Relaxed structures: Ti2CrIr

In Ti2CrIr, one Ir atom in 8 was replaced by Ag or Pt. All runs used one cell of 32 atoms, in which the atoms and the lattice relaxed.

Ti2CrIr (P4/mmm), relaxed in r2SCAN+rVV10 (doubtful: a missing or small moment may come from starting with too little spin, or none):
{"group": "P4/mmm", "cell": {"a": 4.325, "c": 3.017}, "sites": [["Cr", "1a", 0, 0, 0], ["Ir", "1c", 0.5, 0.5, 0], ["Ti", "2e", 0, 0.5, 0.5]]}

Ag substituting for Ir in Ti2CrIr (P4/mmm), 1 in 8, spin-polarized, relaxed in r2SCAN (doubtful: the cells may be in different spin or electronic states, so their differences needn't come from the stated change):
{"group": "I4/mmm", "cell": {"a": 8.737, "c": 12.25}, "sites": [["Ag", "2a", 0, 0, 0], ["Cr", "8f", 0.25, 0.25, 0.25], ["Cr", "8h", 0.2494, 0.2494, 0.5], ["Ir", "2b", 0, 0, 0.5], ["Ir", "4c", 0, 0.5, 0], ["Ir", "4d", 0, 0.5, 0.25], ["Ir", "4e", 0, 0, 0.2524], ["Ti", "16n", 0, 0.2496, 0.3762], ["Ti", "16n", 0, 0.2523, 0.1288]]}

Ag substituting for Ir in Ti2CrIr (P4/mmm), 1 in 8, spin-polarized, relaxed in PBEsol:
{"group": "I4/mmm", "cell": {"a": 8.6, "c": 12.148}, "sites": [["Ag", "2a", 0, 0, 0], ["Cr", "8f", 0.25, 0.25, 0.25], ["Cr", "8h", 0.2499, 0.2499, 0], ["Ir", "2b", 0, 0, 0.5], ["Ir", "4c", 0, 0.5, 0], ["Ir", "4d", 0, 0.5, 0.25], ["Ir", "4e", 0, 0, 0.2514], ["Ti", "16n", 0, 0.2495, 0.376], ["Ti", "16n", 0, 0.2526, 0.128]]}

Ag substituting for Ir in Ti2CrIr (P4/mmm), 1 in 8, spin-polarized, relaxed in r2SCAN+rVV10 (doubtful: the cells may be in different spin or electronic states, so their differences needn't come from the stated change):
{"group": "I4/mmm", "cell": {"a": 8.709, "c": 12.214}, "sites": [["Ag", "2a", 0, 0, 0], ["Cr", "8f", 0.25, 0.25, 0.25], ["Cr", "8h", 0.2495, 0.2495, 0.5], ["Ir", "2b", 0, 0, 0.5], ["Ir", "4c", 0, 0.5, 0], ["Ir", "4d", 0, 0.5, 0.25], ["Ir", "4e", 0, 0, 0.2522], ["Ti", "16n", 0, 0.2496, 0.3761], ["Ti", "16n", 0, 0.2523, 0.1286]]}

Pt substituting for Ir in Ti2CrIr (P4/mmm), 1 in 8, spin-polarized, relaxed in r2SCAN (doubtful: the cells may be in different spin or electronic states, so their differences needn't come from the stated change):
{"group": "I4/mmm", "cell": {"a": 8.734, "c": 12.15}, "sites": [["Cr", "8f", 0.25, 0.25, 0.25], ["Cr", "8h", 0.2498, 0.2498, 0], ["Ir", "2b", 0, 0, 0.5], ["Ir", "4c", 0, 0.5, 0], ["Ir", "4d", 0, 0.5, 0.25], ["Ir", "4e", 0, 0, 0.2504], ["Pt", "2a", 0, 0, 0], ["Ti", "16n", 0, 0.2497, 0.3755], ["Ti", "16n", 0, 0.2518, 0.1267]]}

Pt substituting for Ir in Ti2CrIr (P4/mmm), 1 in 8, spin-polarized, relaxed in PBEsol:
{"group": "I4/mmm", "cell": {"a": 8.606, "c": 12.063}, "sites": [["Cr", "8f", 0.25, 0.25, 0.25], ["Cr", "8h", 0.2497, 0.2497, 0], ["Ir", "2b", 0, 0, 0.5], ["Ir", "4c", 0, 0.5, 0], ["Ir", "4d", 0, 0.5, 0.25], ["Ir", "4e", 0, 0, 0.2502], ["Pt", "2a", 0, 0, 0], ["Ti", "16n", 0, 0.2497, 0.3753], ["Ti", "16n", 0, 0.2517, 0.1263]]}

Pt substituting for Ir in Ti2CrIr (P4/mmm), 1 in 8, spin-polarized, relaxed in r2SCAN+rVV10 (doubtful: the cells may be in different spin or electronic states, so their differences needn't come from the stated change):
{"group": "I4/mmm", "cell": {"a": 8.707, "c": 12.115}, "sites": [["Cr", "8f", 0.25, 0.25, 0.25], ["Cr", "8h", 0.2498, 0.2498, 0], ["Ir", "2b", 0, 0, 0.5], ["Ir", "4c", 0, 0.5, 0], ["Ir", "4d", 0, 0.5, 0.25], ["Ir", "4e", 0, 0, 0.2503], ["Pt", "2a", 0, 0, 0], ["Ti", "16n", 0, 0.2497, 0.3755], ["Ti", "16n", 0, 0.2518, 0.1266]]}
